Relaxed structures: MoAl5

The amount of Li in MoAl5 was varied, by putting it in place of one Al atom (site 2 of 3) in cells of 48 and 12 atoms. In each cell the atoms and the lattice relaxed.

MoAl5 (P6322), relaxed in LDA (GPAW):
{"group": "P6_322", "cell": {"a": 4.845, "c": 8.758}, "sites": [["Al", "2b", 0, 0, 0.25], ["Al", "2d", "1/3", "2/3", 0.75], ["Al", "6g", 0, 0.3384, 0.5], ["Mo", "2c", "1/3", "2/3", 0.25]]}

Li substituting for Al (site 2 of 3) in MoAl5 (P6322), 2.5% Li, relaxed in r2SCAN (our DFT code):
{"group": "P312", "cell": {"a": 9.745, "c": 8.827}, "sites": [["Al", "1a", 0, 0, 0], ["Al", "1b", 0, 0, 0.5], ["Al", "1f", "2/3", "1/3", 0.5], ["Al", "3j", 0.0065, 0.5033, 0], ["Al", "3j", 0.3336, 0.1668, 0], ["Al", "3k", 0.0014, 0.5007, 0.5], ["Al", "3k", 0.1669, 0.3339, 0.5], ["Al", "6l", 0.0006, 0.332, 0.7505], ["Al", "6l", 0.1683, 0.0015, 0.2501], ["Al", "6l", 0.1694, 0.5006, 0.2466], ["Al", "6l", 0.4999, 0.1671, 0.2496], ["Li", "1c", "1/3", "2/3", 0], ["Mo", "1d", "1/3", "2/3", 0.5], ["Mo", "1e", "2/3", "1/3", 0], ["Mo", "3j", 0.1627, 0.3255, 0], ["Mo", "3k", 0.3336, 0.1668, 0.5]]}

Li substituting for Al (site 2 of 3) in MoAl5 (P6322), 2.5% Li, relaxed in PBEsol (our DFT code):
{"group": "P312", "cell": {"a": 9.754, "c": 8.817}, "sites": [["Al", "1d", "1/3", "2/3", 0.5], ["Al", "1e", "2/3", "1/3", 0], ["Al", "1f", "2/3", "1/3", 0.5], ["Al", "3j", 0.0004, 0.5002, 0], ["Al", "3j", 0.1629, 0.3258, 0], ["Al", "3k", 0.1659, 0.3318, 0.5], ["Al", "3k", 0.3326, 0.1663, 0.5], ["Al", "6l", 0.1659, 0.0028, 0.2462], ["Al", "6l", 0.1667, 0.5008, 0.2495], ["Al", "6l", 0.3353, 0.0023, 0.7504], ["Al", "6l", 0.4993, 0.1646, 0.2502], ["Li", "1a", 0, 0, 0], ["Mo", "1b", 0, 0, 0.5], ["Mo", "1c", "1/3", "2/3", 0], ["Mo", "3j", 0.3413, 0.1707, 0], ["Mo", "3k", 0.0002, 0.5001, 0.5]]}

Li substituting for Al (site 2 of 3) in MoAl5 (P6322), 2.5% Li, relaxed in r2SCAN+D3(BJ) (our DFT code):
{"group": "P312", "cell": {"a": 9.69, "c": 8.784}, "sites": [["Al", "1d", "1/3", "2/3", 0.5], ["Al", "1e", "2/3", "1/3", 0], ["Al", "1f", "2/3", "1/3", 0.5], ["Al", "3j", 0.0004, 0.5002, 0], ["Al", "3j", 0.1634, 0.3268, 0], ["Al", "3k", 0.166, 0.3319, 0.5], ["Al", "3k", 0.3328, 0.1664, 0.5], ["Al", "6l", 0.1659, 0.0019, 0.2465], ["Al", "6l", 0.1666, 0.5002, 0.2496], ["Al", "6l", 0.3344, 0.0016, 0.7505], ["Al", "6l", 0.5001, 0.1652, 0.2501], ["Li", "1a", 0, 0, 0], ["Mo", "1b", 0, 0, 0.5], ["Mo", "1c", "1/3", "2/3", 0], ["Mo", "3j", 0.3409, 0.1705, 0], ["Mo", "3k", 0.0003, 0.5001, 0.5]]}

Li substituting for Al (site 2 of 3) in MoAl5 (P6322), 2.5% Li, relaxed in HISS (our DFT code):
{"group": "P312", "cell": {"a": 9.717, "c": 8.79}, "sites": [["Al", "1d", "1/3", "2/3", 0.5], ["Al", "1e", "2/3", "1/3", 0], ["Al", "1f", "2/3", "1/3", 0.5], ["Al", "3j", 0.0003, 0.5002, 0], ["Al", "3j", 0.1629, 0.3258, 0], ["Al", "3k", 0.1659, 0.3319, 0.5], ["Al", "3k", 0.3327, 0.1663, 0.5], ["Al", "6l", 0.1659, 0.0026, 0.2463], ["Al", "6l", 0.1666, 0.5008, 0.2495], ["Al", "6l", 0.3352, 0.0023, 0.7504], ["Al", "6l", 0.4996, 0.1646, 0.2502], ["Li", "1a", 0, 0, 0], ["Mo", "1b", 0, 0, 0.5], ["Mo", "1c", "1/3", "2/3", 0], ["Mo", "3j", 0.3417, 0.1708, 0], ["Mo", "3k", 0.0003, 0.5001, 0.5]]}

Li substituting for Al (site 2 of 3) in MoAl5 (P6322), 2.5% Li, relaxed in HSE06 (our DFT code):
{"group": "P312", "cell": {"a": 9.757, "c": 8.814}, "sites": [["Al", "1a", 0, 0, 0], ["Al", "1b", 0, 0, 0.5], ["Al", "1f", "2/3", "1/3", 0.5], ["Al", "3j", 0.0078, 0.5039, 0], ["Al", "3j", 0.3337, 0.1668, 0], ["Al", "3k", 0.0015, 0.5007, 0.5], ["Al", "3k", 0.167, 0.334, 0.5], ["Al", "6l", 0.0003, 0.3313, 0.7505], ["Al", "6l", 0.1688, 0.0015, 0.2502], ["Al", "6l", 0.1702, 0.5008, 0.2462], ["Al", "6l", 0.5, 0.1675, 0.2495], ["Li", "1c", "1/3", "2/3", 0], ["Mo", "1d", "1/3", "2/3", 0.5], ["Mo", "1e", "2/3", "1/3", 0], ["Mo", "3j", 0.1625, 0.3251, 0], ["Mo", "3k", 0.3336, 0.1668, 0.5]]}

Li substituting for Al (site 2 of 3) in MoAl5 (P6322), 10% Li, relaxed in r2SCAN (our DFT code):
12
Lattice="4.8781 0 0 -2.4391 4.2246 0 0 0 8.7747" pbc="T T T"
Al 0 0 2.194
Al 2.439 1.408 2.194
Mo 0 2.816 2.194
Al -0.804 1.42 4.412
Al 1.612 2.819 4.412
Al -0.808 4.211 4.412
Al 0 0 6.581
Mo 2.439 1.408 6.581
Li 0 2.816 6.581
Al 0.804 1.42 8.75
Al -1.612 2.819 8.75
Al 0.808 4.211 8.75

Li substituting for Al (site 2 of 3) in MoAl5 (P6322), 10% Li, relaxed in PBEsol (our DFT code):
12
Lattice="4.8842 0 0 -2.4421 4.2298 0 0 0 8.7495" pbc="T T T"
Al 0 0 2.187
Al 2.442 1.41 2.187
Mo 0 2.82 2.187
Al -0.808 1.43 4.403
Al 1.608 2.816 4.403
Al -0.8 4.214 4.403
Al 0 0 6.562
Mo 2.442 1.41 6.562
Li 0 2.82 6.562
Al 0.808 1.43 8.721
Al -1.608 2.816 8.721
Al 0.8 4.214 8.721

Li substituting for Al (site 2 of 3) in MoAl5 (P6322), 10% Li, relaxed in LDA (GPAW):
12
Lattice="4.856 0 0 -2.428 4.2054 0 0 0 8.6694" pbc="T T T"
Al 0 0 2.167
Al 2.428 1.402 2.167
Mo 0 2.804 2.167
Al -0.805 1.426 4.364
Al 1.596 2.796 4.364
Al -0.791 4.19 4.364
Al 0 0 6.502
Mo 2.428 1.402 6.502
Li 0 2.804 6.502
Al 0.805 1.426 8.64
Al -1.596 2.796 8.64
Al 0.791 4.19 8.64

Li substituting for Al (site 2 of 3) in MoAl5 (P6322), 10% Li, relaxed in r2SCAN+D3(BJ) (our DFT code):
12
Lattice="4.8468 0 0 -2.4234 4.1975 0 0 0 8.7355" pbc="T T T"
Al 0 0 2.184
Al 2.423 1.399 2.184
Mo 0 2.798 2.184
Al -0.796 1.409 4.394
Al 1.602 2.803 4.394
Al -0.805 4.183 4.394
Al 0 0 6.552
Mo 2.423 1.399 6.552
Li 0 2.798 6.552
Al 0.796 1.409 8.709
Al -1.602 2.803 8.709
Al 0.805 4.183 8.709

Li substituting for Al (site 2 of 3) in MoAl5 (P6322), 10% Li, relaxed in HISS (our DFT code):
12
Lattice="4.8824 0 0 -2.4412 4.2283 0 0 0 8.6789" pbc="T T T"
Al 0 0 2.17
Al 2.441 1.409 2.17
Mo 0 2.819 2.17
Al -0.801 1.431 4.377
Al 1.602 2.819 4.377
Al -0.801 4.206 4.377
Al 0 0 6.509
Mo 2.441 1.409 6.509
Li 0 2.819 6.509
Al 0.801 1.431 8.641
Al -1.602 2.819 8.641
Al 0.801 4.206 8.641

Li substituting for Al (site 2 of 3) in MoAl5 (P6322), 10% Li, relaxed in HSE06 (our DFT code):
12
Lattice="4.8989 0 0 -2.4494 4.2425 0 0 0 8.7116" pbc="T T T"
Al 0 0 2.178
Al 2.449 1.414 2.178
Mo 0 2.828 2.178
Al -0.806 1.436 4.392
Al 1.609 2.827 4.392
Al -0.803 4.223 4.392
Al 0 0 6.534
Mo 2.449 1.414 6.534
Li 0 2.828 6.534
Al 0.806 1.436 8.675
Al -1.609 2.827 8.675
Al 0.803 4.223 8.675
